Relaxed structures: Rb4AuBr3

One point defect at a time was put into Rb4AuBr3: Br vacancy (site 1 of 2); O interstitial. The perfect cell has 32 atoms. Its lattice was held, and the atoms relaxed.

A neutral Br vacancy (site 1 of 2) in Rb4AuBr3 (Cmmm), 32-atom cell, spin-polarized, relaxed in HSE06:
{"group": "Immm", "cell": {"a": 9.941, "b": 14.035, "c": 19.812}, "sites": [["Au", "2b", 0, 0.5, 0.5], ["Au", "2d", 0, 0.5, 0], ["Au", "4j", 0, 0.5, 0.2506], ["Br", "2a", 0, 0, 0], ["Br", "4i", 0, 0, 0.2501], ["Br", "16o", 0.2498, 0.25, 0.3749], ["Rb", "4g", 0, 0.2489, 0], ["Rb", "4h", 0, 0.2496, 0.5], ["Rb", "8l", 0, 0.2478, 0.2502], ["Rb", "8m", 0.245, 0, 0.1248], ["Rb", "8m", 0.2481, 0, 0.3737]]}

A neutral Br vacancy (site 1 of 2) in Rb4AuBr3 (Cmmm), 32-atom cell, spin-polarized, relaxed in PBEsol:
{"group": "Immm", "cell": {"a": 9.713, "b": 13.71, "c": 19.35}, "sites": [["Au", "2b", 0, 0.5, 0.5], ["Au", "2d", 0, 0.5, 0], ["Au", "4j", 0, 0.5, 0.251], ["Br", "2a", 0, 0, 0], ["Br", "4i", 0, 0, 0.2505], ["Br", "16o", 0.2495, 0.2497, 0.375], ["Rb", "4g", 0, 0.2503, 0], ["Rb", "4h", 0, 0.2515, 0.5], ["Rb", "8l", 0, 0.2491, 0.2501], ["Rb", "8m", 0.2472, 0, 0.1247], ["Rb", "8m", 0.2481, 0.5, 0.1268]]}

A neutral Br vacancy (site 1 of 2) in Rb4AuBr3 (Cmmm), 32-atom cell, spin-polarized, relaxed in r2SCAN:
{"group": "Immm", "cell": {"a": 9.829, "b": 13.875, "c": 19.583}, "sites": [["Au", "2b", 0, 0.5, 0.5], ["Au", "2d", 0, 0.5, 0], ["Au", "4j", 0, 0.5, 0.2502], ["Br", "2a", 0, 0, 0], ["Br", "4i", 0, 0, 0.25], ["Br", "16o", 0.2498, 0.2501, 0.3749], ["Rb", "4g", 0, 0.2499, 0], ["Rb", "4h", 0, 0.2501, 0.5], ["Rb", "8l", 0, 0.2491, 0.25], ["Rb", "8m", 0.2477, 0, 0.1248], ["Rb", "8m", 0.2498, 0, 0.374]]}

A neutral Br vacancy (site 1 of 2) in Rb4AuBr3 (Cmmm), 32-atom cell, spin-polarized, relaxed in r2SCAN+rVV10:
{"group": "Immm", "cell": {"a": 9.708, "b": 13.701, "c": 19.334}, "sites": [["Au", "2b", 0, 0.5, 0.5], ["Au", "2d", 0, 0.5, 0], ["Au", "4j", 0, 0.5, 0.2495], ["Br", "2a", 0, 0, 0], ["Br", "4i", 0, 0, 0.2498], ["Br", "16o", 0.2498, 0.2502, 0.3749], ["Rb", "4g", 0, 0.2499, 0], ["Rb", "4h", 0, 0.2494, 0.5], ["Rb", "8l", 0, 0.2495, 0.2499], ["Rb", "8m", 0.2486, 0, 0.1249], ["Rb", "8m", 0.2489, 0, 0.3746]]}

A neutral O interstitial in Rb4AuBr3 (Cmmm), 32-atom cell, relaxed in HSE06:
33
Lattice="-9.9407 0 0 -4.9703 -7.0177 9.9062 4.9703 7.0177 9.9062" pbc="T T T"
Au -4.97 0 1.051
Br 0 0 2.672
O -4.97 0 2.989
Rb -7.162 0 4.708
Rb -2.778 0 4.708
Rb -4.97 -3.487 7.43
Br 0 0 7.394
Rb -4.97 3.487 7.43
Au -4.97 0 7.474
Rb -9.941 -3.39 7.553
Rb 0 3.39 7.553
Rb -7.523 0 9.872
Rb -2.417 0 9.872
Br -7.372 -3.547 9.959
Br -2.569 -3.547 9.959
Br -7.372 3.547 9.959
Br -2.569 3.547 9.959
Br 0 0 12.287
Rb -9.941 -3.882 12.441
Au -4.97 0 12.409
Rb 0 3.882 12.441
Rb -4.97 -3.518 12.489
Rb -4.97 3.518 12.489
Rb -7.586 0 14.675
Rb -2.355 0 14.675
Br -7.438 -3.446 14.93
Br -2.502 -3.446 14.93
Br -7.438 3.446 14.93
Br -2.502 3.446 14.93
Br 0 0 17.098
Au -4.97 0 18.251
Rb -7.998 0 19.792
Rb -1.943 0 19.792

A neutral O interstitial in Rb4AuBr3 (Cmmm), 32-atom cell, relaxed in PBEsol (doubtful: a reported test of magnetic order or of stability may not show what is said of it):
33
Lattice="-9.713 0 0 -4.8565 -6.855 9.6751 4.8565 6.855 9.6751" pbc="T T T"
Au -4.857 0 1.008
Br 0 0 2.637
O -4.857 0 2.936
Rb -7.022 0 4.655
Rb -2.691 0 4.655
Br -12.118 -3.482 4.913
Br -7.308 -3.482 4.913
Br -2.405 3.482 4.913
Br 2.405 3.482 4.913
Br 0 0 7.194
Rb -4.857 -3.394 7.257
Au -4.857 0 7.312
Rb -4.857 3.394 7.257
Rb -9.713 -3.351 7.385
Rb 0 3.351 7.385
Rb -7.339 0 9.635
Rb -2.374 0 9.635
Br -7.209 -3.464 9.73
Br -2.504 -3.464 9.73
Br -7.209 3.464 9.73
Br -2.504 3.464 9.73
Br 0 0 12.01
Rb -9.713 -3.764 12.148
Au -4.857 0 12.07
Rb 0 3.764 12.148
Rb -4.857 -3.424 12.194
Rb -4.857 3.424 12.194
Rb -7.357 0 14.333
Rb -2.356 0 14.333
Br 0 0 16.652
Au -4.857 0 17.785
Rb -7.825 0 19.316
Rb -1.888 0 19.316

A neutral O interstitial in Rb4AuBr3 (Cmmm), 32-atom cell, relaxed in r2SCAN:
33
Lattice="-9.8291 0 0 -4.9146 -6.9374 9.7916 4.9146 6.9374 9.7916" pbc="T T T"
Au -4.915 0 1.006
Br 0 0 2.669
O -4.915 0 2.945
Rb -7.099 0 4.704
Rb -2.73 0 4.704
Br -12.264 -3.519 4.971
Br -7.394 -3.519 4.971
Br -2.435 3.519 4.971
Br 2.435 3.519 4.971
Rb -4.915 -3.435 7.344
Br 0 0 7.272
Rb -4.915 3.435 7.344
Au -4.915 0 7.399
Rb -9.829 -3.392 7.473
Rb 0 3.392 7.473
Br -7.294 -3.507 9.848
Br -2.535 -3.507 9.848
Rb -7.429 0 9.755
Rb -2.4 0 9.755
Br -7.294 3.507 9.848
Br -2.535 3.507 9.848
Au -4.915 0 12.214
Br 0 0 12.167
Rb -9.829 -3.827 12.296
Rb -4.915 -3.465 12.343
Rb -4.915 3.465 12.343
Rb 0 3.827 12.296
Rb -7.433 0 14.523
Rb -2.396 0 14.523
Br 0 0 16.858
Au -4.915 0 17.992
Rb -7.919 0 19.551
Rb -1.91 0 19.551

A neutral O interstitial in Rb4AuBr3 (Cmmm), 32-atom cell, relaxed in r2SCAN+rVV10:
33
Lattice="-9.7082 0 0 -4.8541 -6.8504 9.6669 4.8541 6.8504 9.6669" pbc="T T T"
Au -4.854 0 0.937
Br 0 0 2.656
O -4.854 0 2.876
Rb -7.008 0 4.655
Rb -2.7 0 4.655
Br -12.111 -3.467 4.919
Br -7.305 -3.467 4.919
Br -2.403 3.467 4.919
Br 2.403 3.467 4.919
Br 0 0 7.143
Rb -4.854 -3.392 7.261
Au -4.854 0 7.323
Rb -4.854 3.392 7.261
Rb -9.708 -3.36 7.382
Rb 0 3.36 7.382
Rb -7.354 0 9.63
Rb -2.354 0 9.63
Br -7.213 -3.466 9.734
Br -2.495 -3.466 9.734
Br -7.213 3.466 9.734
Br -2.495 3.466 9.734
Au -4.854 0 12.018
Br 0 0 12.046
Rb -9.708 -3.777 12.152
Rb -4.854 -3.421 12.191
Rb -4.854 3.421 12.191
Rb 0 3.777 12.152
Rb -7.292 0 14.361
Rb -2.416 0 14.361
Br 0 0 16.617
Au -4.854 0 17.675
Rb -7.836 0 19.296
Rb -1.873 0 19.296
